Relaxed structures: PdAu2Sn2Sb2

Films of PdAu2Sn2Sb2 with (110) faces were cut to different thicknesses. Each has the bulk's composition, and bare surfaces. Indices refer to the conventional cell of the ordered crystal (C2/m). The in-plane lattice was held at the bulk's, and all atoms relaxed.

PdAu2Sn2Sb2 (C2/m), relaxed in PBEsol:
{"group": "C2/m", "cell": {"a": 12.747, "b": 4.253, "c": 6.995, "beta": 122.85}, "sites": [["Au", "4i", 0.2341, 0.5, 0.7186], ["Pd", "2a", 0, 0, 0], ["Sb", "4i", 0.1041, 0, 0.4537], ["Sn", "4i", 0.127, 0.5, 0.9702]]}

The (110) surface of PdAu2Sn2Sb2 (C2/m), 3.9 Å film, relaxed in r2SCAN:
7
Lattice="6.7652 -0.0291 0 -3.1489 6.0467 0 0 0 15.9442" pbc="T T F"
Sn 1.132 1.223 6.552
Sb -0.731 3.354 7.22
Au 3.324 2.473 7.724
Pd 5.412 0.787 7.972
Au -2.414 5.178 8.22
Sb 1.641 4.296 8.724
Sn 2.926 0.38 9.392

The (110) surface of PdAu2Sn2Sb2 (C2/m), 3.9 Å film, relaxed in PBEsol:
7
Lattice="6.7176 -0.0093 0 -3.1093 6.0031 0 0 0 15.9442" pbc="T T F"
Sn 1.129 1.193 6.574
Sb -0.723 3.327 7.228
Au 3.313 2.486 7.691
Pd 5.376 0.799 7.972
Au -2.388 5.123 8.254
Sb 1.649 4.283 8.716
Sn 2.906 0.414 9.37

The (110) surface of PdAu2Sn2Sb2 (C2/m), 7.9 Å film, relaxed in r2SCAN:
14
Lattice="6.7652 -0.0291 0 -3.1489 6.0467 0 0 0 19.8892" pbc="T T F"
Sn 0.968 0.25 6.795
Au 3.05 2.05 7.116
Sb -1.276 3.467 7.435
Sb 1.621 4.184 7.937
Pd 5.36 0.749 7.993
Au -2.393 5.195 9.408
Sn 3.036 0.787 9.592
Sn -0.331 1.633 10.298
Au 1.949 3.272 10.482
Pd 4.11 1.642 11.896
Sb -2.065 4.283 11.952
Sb 0.832 5 12.454
Au 6.42 0.341 12.773
Sn 1.737 2.171 13.094

The (110) surface of PdAu2Sn2Sb2 (C2/m), 7.9 Å film, relaxed in PBEsol:
14
Lattice="6.7176 -0.0093 0 -3.1093 6.0031 0 0 0 19.8892" pbc="T T F"
Sn 0.96 0.284 6.835
Au 3.042 2.043 7.161
Sb -1.281 3.44 7.48
Pd 5.326 0.766 8.019
Sb 1.636 4.18 7.952
Au -2.457 5.15 9.42
Sn 3.002 0.7 9.607
Sn -0.308 1.714 10.282
Au 2.041 3.267 10.469
Pd 4.085 1.639 11.87
Sb -2.052 4.237 11.937
Sb 0.865 4.978 12.409
Au 6.369 0.362 12.729
Sn 1.734 2.13 13.054

The (110) surface of PdAu2Sn2Sb2 (C2/m), 11.8 Å film, relaxed in r2SCAN:
21
Lattice="6.7652 -0.0291 0 -3.1489 6.0467 0 0 0 23.8341" pbc="T T F"
Sn 0.896 0.535 6.587
Au 3.036 2.167 7.11
Sb -1.196 3.426 7.325
Pd 5.324 0.789 7.994
Sb 1.571 4.164 8.146
Au -2.421 5.261 9.049
Sn 2.989 0.798 9.5
Sn -0.404 1.487 10.383
Au 1.844 3.076 10.692
Sb 4.343 4.268 11.585
Pd 4.059 1.604 11.917
Sb 0.626 4.987 12.249
Au 6.273 0.131 13.142
Sn 1.756 1.749 13.451
Sn 5.128 2.409 14.334
Au 0.624 4.023 14.785
Sb 3.397 5.09 15.688
Pd 2.794 2.418 15.84
Sb -0.601 5.857 16.509
Au 5.081 1.04 16.724
Sn 0.456 2.701 17.247

The (110) surface of PdAu2Sn2Sb2 (C2/m), 11.8 Å film, relaxed in PBEsol:
21
Lattice="6.7176 -0.0093 0 -3.1093 6.0031 0 0 0 23.8341" pbc="T T F"
Sn 0.882 0.574 6.639
Au 3.029 2.166 7.157
Sb -1.19 3.402 7.377
Pd 5.278 0.798 8.02
Sb 1.583 4.157 8.198
Au -2.44 5.21 9.076
Sn 2.954 0.756 9.525
Sn -0.405 1.526 10.385
Au 1.869 3.058 10.711
Sb 4.323 4.254 11.598
Pd 4.035 1.606 11.917
Sb 0.637 4.962 12.236
Au 6.2 0.155 13.123
Sn 1.757 1.696 13.449
Sn 5.115 2.457 14.309
Au 0.682 4.015 14.758
Sb 3.377 5.059 15.636
Pd 2.791 2.415 15.814
Sb -0.568 5.824 16.457
Au 5.04 1.047 16.677
Sn 0.47 2.648 17.195
